Crystal record: Ru3RhAl4 (Pmmm)

This crystal was derived from Ru3NiAl4 (Pmmm) by replacing Ni by Rh.

Structure relaxed by r2SCAN in our DFT code. Also run on that structure: the hybrid HSE06 (our DFT code). Relaxed separately: PBEsol (our DFT code).

Computing times, on virtual CPUs of a shared AMD EPYC server
Method | k-points | One run
r2SCAN (our DFT code) | 12×9×5 | 46 s on 1 CPU
PBEsol (our DFT code) | 12×9×5 | 45 s on 1 CPU
r2SCAN+rVV10 (VASP) | 12×9×5 | not given
OFR2 (VASP) | 12×9×5 | not given
HSE06 (our DFT code) | 10×7×4 | 62 s on 4 CPUs
One run is the wall time to compute the 8-atom cell from scratch, at fixed geometry with those k-points, plus any analysis of its bands, orbitals and charges, which differs between methods.

The resistivity is only the part that phonons cause in a perfect, ordered crystal, by the Boltzmann equation with harmonic phonons and no thermal expansion. In tests, half of 74 compounds measured 1.1 to 2 times r2SCAN's value, or 1.2 to 2.1 times PBEsol's, in part from their defects. A quarter measured more, carbides often several times as much, and a few about a third less than was computed. The mean over directions is the inverse of the mean conductivity, and is near a polycrystal's value. HSE06 tends to make a metal's bands too wide and its moments too large, so a GGA is often nearer to measurement. The density of states is a broadened average over interpolated bands, and can be 20% or more from the value at the Fermi level itself.

The crystal is orthorhombic, Pmmm (No. 47), with a = 2.974 Å, b = 4.217 Å, c = 8.440 Å. Its sites are Al 1f (1/2, 1/2, 0), 1h (1/2, 1/2, 1/2), 2s (1/2, 0, 0.253); Rh 1a (0, 0, 0); Ru 1c (0, 0, 1/2), 2r (0, 1/2, 0.248).

Property | r2SCAN | HSE06 | PBEsol
Formation energy (eV/atom) | −0.852 | n/a | −0.765
Volume per atom (Å³) | 13.23 | n/a | 13.15
Resistivity from phonons at 300 K (mean over directions), in μΩ cm | 9.70 | n/a | 9.38
Bulk modulus (GPa) | n/a | n/a | 218
Density of states at E_F (states/eV per atom) | 0.63 | 0.47 | 0.66
Shear modulus (GPa) | n/a | n/a | 116

It has no band gap in r2SCAN, and the states at the Fermi level are mainly Ru d. It has none in HSE06 either.

At 0 K, r2SCAN finds no imaginary vibration in a supercell of 192 atoms.